Relaxed structures: AlCu

Films of AlCu with (010) faces were cut to different thicknesses. Each has the bulk's composition, and bare surfaces. The in-plane lattice was held at the bulk's, and all atoms relaxed.

The (010) surface of AlCu (C2/m), 4.0 Å film, relaxed in LDA:
20
Lattice="9.6973 -0.0059 0 -0.0046 6.7661 0 0 0 15.0073" pbc="T T F"
Al 1.238 0.822 6.417
Al -0.002 3.383 6.393
Al 8.454 5.938 6.417
Cu 3.864 1.05 6.5
Cu 2.392 3.107 6.52
Cu 7.301 3.653 6.52
Cu 5.829 5.71 6.5
Al 6.326 1.368 6.58
Cu 4.846 3.38 6.592
Al 3.366 5.392 6.58
Cu 0 0 8.415
Al 8.217 2.006 8.427
Al 1.476 4.754 8.427
Cu 2.455 0.273 8.487
Cu 0.983 2.33 8.507
Cu 8.71 4.43 8.507
Cu 7.238 6.487 8.487
Al 4.849 -0.003 8.614
Al 3.608 2.558 8.59
Al 6.085 4.202 8.59

The (010) surface of AlCu (C2/m), 6.0 Å film, relaxed in LDA:
30
Lattice="9.6973 -0.0059 0 -0.0046 6.7661 0 0 0 17.0146" pbc="T T F"
Al 1.226 0.766 6.414
Al -0.002 3.383 6.437
Al 8.467 5.994 6.414
Cu 3.817 1.026 6.511
Cu 4.846 3.38 6.491
Cu 5.875 5.734 6.511
Al 6.334 1.409 6.559
Cu 2.375 3.093 6.551
Cu 7.318 3.667 6.551
Al 3.358 5.351 6.559
Cu 0 0 8.507
Al 4.849 -0.003 8.507
Cu 2.461 0.078 8.507
Al 8.226 2.127 8.507
Cu 1.048 2.194 8.507
Al 3.692 2.501 8.507
Al 6.001 4.259 8.507
Al 1.467 4.633 8.507
Cu 8.645 4.567 8.507
Cu 7.231 6.682 8.507
Cu 3.817 1.026 10.504
Al 6.334 1.409 10.456
Cu 2.375 3.093 10.464
Cu 4.846 3.38 10.524
Cu 7.318 3.667 10.464
Al 3.358 5.351 10.456
Cu 5.875 5.734 10.504
Al 1.226 0.766 10.601
Al -0.002 3.383 10.577
Al 8.467 5.994 10.601

The (010) surface of AlCu (C2/m), 8.0 Å film, relaxed in LDA:
40
Lattice="9.6973 -0.0059 0 -0.0046 6.7661 0 0 0 19.0219" pbc="T T F"
Al 1.252 0.786 6.41
Al -0.002 3.383 6.362
Al 8.441 5.974 6.41
Cu 3.821 1.037 6.516
Al 6.334 1.381 6.49
Cu 2.364 3.119 6.538
Cu 4.846 3.38 6.485
Cu 7.329 3.642 6.538
Al 3.358 5.379 6.49
Cu 5.871 5.723 6.516
Cu 0 0 8.459
Al 4.849 -0.003 8.521
Cu 2.48 0.125 8.543
Al 8.191 2.078 8.453
Cu 1.041 2.252 8.522
Al 3.683 2.564 8.492
Al 6.01 4.196 8.492
Cu 8.651 4.508 8.522
Al 1.501 4.682 8.453
Cu 7.213 6.635 8.543
Al 1.163 0.816 10.53
Cu 3.805 1.128 10.5
Cu 2.367 3.255 10.479
Al -0.002 3.383 10.501
Cu 7.326 3.505 10.479
Cu 5.888 5.632 10.5
Al 8.53 5.945 10.53
Al 6.352 1.296 10.569
Cu 4.846 3.38 10.563
Al 3.34 5.464 10.569
Cu 0 0 12.537
Cu 2.483 0.261 12.484
Al 8.209 1.993 12.532
Cu 1.025 2.343 12.506
Cu 8.668 4.417 12.506
Al 1.484 4.767 12.532
Cu 7.21 6.499 12.484
Al 3.595 2.594 12.612
Al 6.098 4.166 12.612
Al 4.849 -0.003 12.66
